Relaxed structures: MoSSe

One point defect at a time was put into strained MoSSe: Se-on-S antisite; Se vacancy; S interstitial. The perfect cell has 24 atoms. Its lattice was held, and the atoms relaxed.

A neutral Se-on-S antisite in MoSSe (P63mc), under +1.5% of biaxial strain in the (0001) plane, 24-atom cell, relaxed in PBE+D3(BJ) (VASP):
{"group": "P3m1", "cell": {"a": 6.52, "c": 12.303}, "sites": [["Mo", "1a", 0, 0, 0.7445], ["Mo", "1c", "2/3", "1/3", 0.247], ["Mo", "3d", 0.1684, 0.3368, 0.2472], ["Mo", "3d", 0.5001, 0.0002, 0.744], ["S", "1c", "2/3", "1/3", 0.6212], ["S", "3d", 0.0001, 0.5, 0.1241], ["S", "3d", 0.1665, 0.333, 0.6212], ["Se", "1a", 0, 0, 0.1114], ["Se", "1a", 0, 0, 0.3827], ["Se", "1c", "2/3", "1/3", 0.8822], ["Se", "3d", 0.1672, 0.3344, 0.8818], ["Se", "3d", 0.5003, 0.0006, 0.3853]]}

A neutral Se vacancy in MoSSe (P63mc), under +1.5% of biaxial strain in the (0001) plane, 24-atom cell, relaxed in PBE+D3(BJ) (VASP):
{"group": "P3m1", "cell": {"a": 6.52, "c": 12.303}, "sites": [["Mo", "1a", 0, 0, 0.7444], ["Mo", "1c", "2/3", "1/3", 0.2449], ["Mo", "3d", 0.0002, 0.5001, 0.7444], ["Mo", "3d", 0.163, 0.3259, 0.2457], ["S", "1a", 0, 0, 0.1228], ["S", "1c", "2/3", "1/3", 0.6215], ["S", "3d", 0.0071, 0.5035, 0.1235], ["S", "3d", 0.1665, 0.3329, 0.6214], ["Se", "1c", "2/3", "1/3", 0.8823], ["Se", "3d", 0.1667, 0.3333, 0.8824], ["Se", "3d", 0.5011, 0.0022, 0.3831]]}

A neutral S interstitial in MoSSe (P63mc), under +1.5% of biaxial strain in the (0001) plane, 24-atom cell, relaxed in PBE+D3(BJ) (VASP):
25
Lattice="-6.5195 0 0 3.2598 5.6461 0 0 0 -12.3029" pbc="T T T"
Se -5.742 0.462 -11.108
Se -2.523 0.462 -11.108
Se -4.133 3.25 -11.108
Se -0.873 3.274 -11.073
Mo -0.873 1.332 -9.446
Mo -4.133 1.392 -9.383
Mo -2.555 4.245 -9.446
Mo 0.809 4.245 -9.446
S -0.873 3.274 -8.136
S -5.777 0.442 -7.879
S -2.488 0.442 -7.879
S -4.132 3.29 -7.879
S -0.877 3.271 -6.236
Se 2.387 5.156 -4.479
Se -2.59 2.282 -4.373
Se 0.844 2.283 -4.374
Se -0.872 5.256 -4.374
Mo -0.872 1.385 -2.751
Mo -2.508 4.218 -2.751
Mo 0.763 4.218 -2.751
Mo -4.133 1.391 -2.6
S 2.387 5.156 -1.268
S -2.46 2.357 -1.224
S 0.715 2.357 -1.224
S -0.873 5.106 -1.224
